Relaxed structures: CdZnSSe

Biaxial strain was applied to CdZnSSe in the (010) plane. Positive strain is tensile. Indices refer to the conventional cell of the ordered crystal (Pmm2). On the tetragonal axes of the simpler crystal in which S and Se aren't told apart, (010) is of the type {100}. The atoms and the rest of the lattice relaxed, so that the only stress is the imposed one.

CdZnSSe (Pmm2), relaxed in LDA (SIESTA):
{"group": "Pmm2", "cell": {"a": 3.984, "b": 4.038, "c": 5.762}, "sites": [["Cd", "1d", 0.5, 0.5, 0.4851], ["S", "1c", 0.5, 0, 0.2286], ["Se", "1b", 0, 0.5, 0.774], ["Zn", "1a", 0, 0, 0.0122]]}

CdZnSSe (Pmm2), -1% biaxial strain in the (010) plane, relaxed in PBE (VASP):
{"group": "Pmm2", "cell": {"a": 4.034, "b": 4.159, "c": 5.827}, "sites": [["Cd", "1d", 0.5, 0.5, 0.4845], ["S", "1c", 0.5, 0, 0.2282], ["Se", "1b", 0, 0.5, 0.7773], ["Zn", "1a", 0, 0, 0.01]]}

CdZnSSe (Pmm2), -1% biaxial strain in the (010) plane, relaxed in PBEsol (GPAW):
{"group": "Pmm2", "cell": {"a": 3.958, "b": 4.084, "c": 5.718}, "sites": [["Cd", "1d", 0.5, 0.5, 0.4839], ["S", "1c", 0.5, 0, 0.2289], ["Se", "1b", 0, 0.5, 0.7772], ["Zn", "1a", 0, 0, 0.01]]}

CdZnSSe (Pmm2), -1% biaxial strain in the (010) plane, relaxed in LDA (SIESTA):
{"group": "Pmm2", "cell": {"a": 3.944, "b": 4.077, "c": 5.705}, "sites": [["Cd", "1d", 0.5, 0.5, 0.4826], ["S", "1c", 0.5, 0, 0.2305], ["Se", "1b", 0, 0.5, 0.7763], ["Zn", "1a", 0, 0, 0.0106]]}

CdZnSSe (Pmm2), +1% biaxial strain in the (010) plane, relaxed in PBE (VASP):
{"group": "Pmm2", "cell": {"a": 4.09, "b": 4.115, "c": 5.945}, "sites": [["Cd", "1d", 0.5, 0.5, 0.5114], ["S", "1b", 0, 0.5, 0.7746], ["Se", "1c", 0.5, 0, 0.2265], ["Zn", "1a", 0, 0, 0.9874]]}

CdZnSSe (Pmm2), +1% biaxial strain in the (010) plane, relaxed in PBEsol (GPAW):
{"group": "Pmm2", "cell": {"a": 4.011, "b": 4.038, "c": 5.833}, "sites": [["Cd", "1d", 0.5, 0.5, 0.5115], ["S", "1b", 0, 0.5, 0.7743], ["Se", "1c", 0.5, 0, 0.227], ["Zn", "1a", 0, 0, 0.9872]]}

CdZnSSe (Pmm2), +1% biaxial strain in the (010) plane, relaxed in LDA (SIESTA):
{"group": "Pmm2", "cell": {"a": 4.001, "b": 4.024, "c": 5.82}, "sites": [["Cd", "1d", 0.5, 0.5, 0.5126], ["S", "1b", 0, 0.5, 0.773], ["Se", "1c", 0.5, 0, 0.2281], ["Zn", "1a", 0, 0, 0.9864]]}

CdZnSSe (Pmm2), +2% biaxial strain in the (010) plane, relaxed in PBE (VASP):
{"group": "Pmm2", "cell": {"a": 4.059, "b": 4.156, "c": 6.004}, "sites": [["Cd", "1d", 0.5, 0.5, 0.5097], ["S", "1b", 0, 0.5, 0.7756], ["Se", "1c", 0.5, 0, 0.2281], ["Zn", "1a", 0, 0, 0.9866]]}

CdZnSSe (Pmm2), +2% biaxial strain in the (010) plane, relaxed in PBEsol (GPAW):
{"group": "Pmm2", "cell": {"a": 3.978, "b": 4.078, "c": 5.891}, "sites": [["Cd", "1d", 0.5, 0.5, 0.5095], ["S", "1b", 0, 0.5, 0.7756], ["Se", "1c", 0.5, 0, 0.2288], ["Zn", "1a", 0, 0, 0.9861]]}

CdZnSSe (Pmm2), +2% biaxial strain in the (010) plane, relaxed in LDA (SIESTA):
{"group": "Pmm2", "cell": {"a": 3.967, "b": 4.064, "c": 5.877}, "sites": [["Cd", "1d", 0.5, 0.5, 0.5105], ["S", "1b", 0, 0.5, 0.7743], ["Se", "1c", 0.5, 0, 0.23], ["Zn", "1a", 0, 0, 0.9852]]}

CdZnSSe (Pmm2), +2% biaxial strain in the (010) plane, other dimensions held, relaxed in PBE (VASP):
{"group": "Pmm2", "cell": {"a": 4.123, "b": 4.156, "c": 6.004}, "sites": [["Cd", "1d", 0.5, 0.5, 0.5112], ["S", "1b", 0, 0.5, 0.7742], ["Se", "1c", 0.5, 0, 0.2269], ["Zn", "1a", 0, 0, 0.9878]]}

CdZnSSe (Pmm2), +2% biaxial strain in the (010) plane, other dimensions held, relaxed in PBEsol (GPAW):
{"group": "Pmm2", "cell": {"a": 4.047, "b": 4.078, "c": 5.891}, "sites": [["Cd", "1d", 0.5, 0.5, 0.5113], ["S", "1b", 0, 0.5, 0.7739], ["Se", "1c", 0.5, 0, 0.2273], ["Zn", "1a", 0, 0, 0.9875]]}

CdZnSSe (Pmm2), +2% biaxial strain in the (010) plane, other dimensions held, relaxed in LDA (SIESTA):
{"group": "Pmm2", "cell": {"a": 4.038, "b": 4.064, "c": 5.877}, "sites": [["Cd", "1d", 0.5, 0.5, 0.5123], ["S", "1b", 0, 0.5, 0.7724], ["Se", "1c", 0.5, 0, 0.2285], ["Zn", "1a", 0, 0, 0.9867]]}
